Relaxed structures: HfSiO4

Films of HfSiO4 with (001) faces were cut to different thicknesses. Each has the bulk's composition, and bare surfaces. Indices refer to the conventional cell of the ordered crystal (P21/c). The in-plane lattice was held at the bulk's, and all atoms relaxed.

The (001) surface of HfSiO4 (P21/c), 5.0 Å film, relaxed in PBE (GPAW):
12
Lattice="5.3701 0 0 0 4.6101 0 0 0 17.3286" pbc="T T F"
O 3.309 0.764 6.745
O 0.87 1.197 6.731
Hf 4.634 2.111 7.362
Si 1.975 0.266 7.647
O 2.88 3.359 8.133
O 0.428 3.828 8.081
O 1.915 1.054 9.196
O 4.367 1.523 9.247
Si 2.821 2.571 9.682
Hf 0.161 4.416 9.967
O 1.486 3.069 10.584
O 3.925 3.502 10.598

The (001) surface of HfSiO4 (P21/c), 7.5 Å film, relaxed in PBE (GPAW):
18
Lattice="5.3701 0 0 0 4.6101 0 0 0 19.8291" pbc="T T F"
O 3.274 0.672 6.755
O 0.8 1.229 6.801
Hf 4.531 2.182 7.313
Si 1.923 0.175 7.632
O 0.453 3.788 8.013
O 2.895 3.29 8.294
O 1.883 0.989 9.17
O 4.363 1.563 9.236
Hf 0.192 0 9.915
Si 2.877 2.305 9.915
O 1.391 3.047 10.593
O 3.871 3.621 10.659
O 2.859 1.32 11.535
O 5.302 0.822 11.817
Si 3.831 4.435 12.197
Hf 1.223 2.428 12.516
O 4.954 3.382 13.028
O 2.48 3.938 13.074

The (001) surface of HfSiO4 (P21/c), 10.0 Å film, relaxed in PBE (GPAW):
24
Lattice="5.3701 0 0 0 4.6101 0 0 0 22.3295" pbc="T T F"
O 3.238 0.703 6.767
O 0.769 1.288 6.765
Hf 4.498 2.199 7.324
Si 1.865 0.283 7.639
O 0.5 3.794 7.925
O 2.978 3.352 8.39
O 1.81 1.016 9.181
O 4.37 1.584 9.255
Si 2.845 2.348 9.916
Hf 0.035 4.426 9.85
O 1.369 3.052 10.588
O 3.833 3.616 10.842
O 2.881 1.311 11.487
O 5.344 0.747 11.741
Si 3.869 0.043 12.414
Hf 1.309 2.121 12.479
O 4.903 3.321 13.149
O 2.344 3.889 13.075
O 3.736 1.047 13.94
O 0.844 1.489 14.405
Si 4.848 2.588 14.69
Hf 2.215 4.504 15.006
O 3.476 3.008 15.563
O 0.574 3.593 15.565
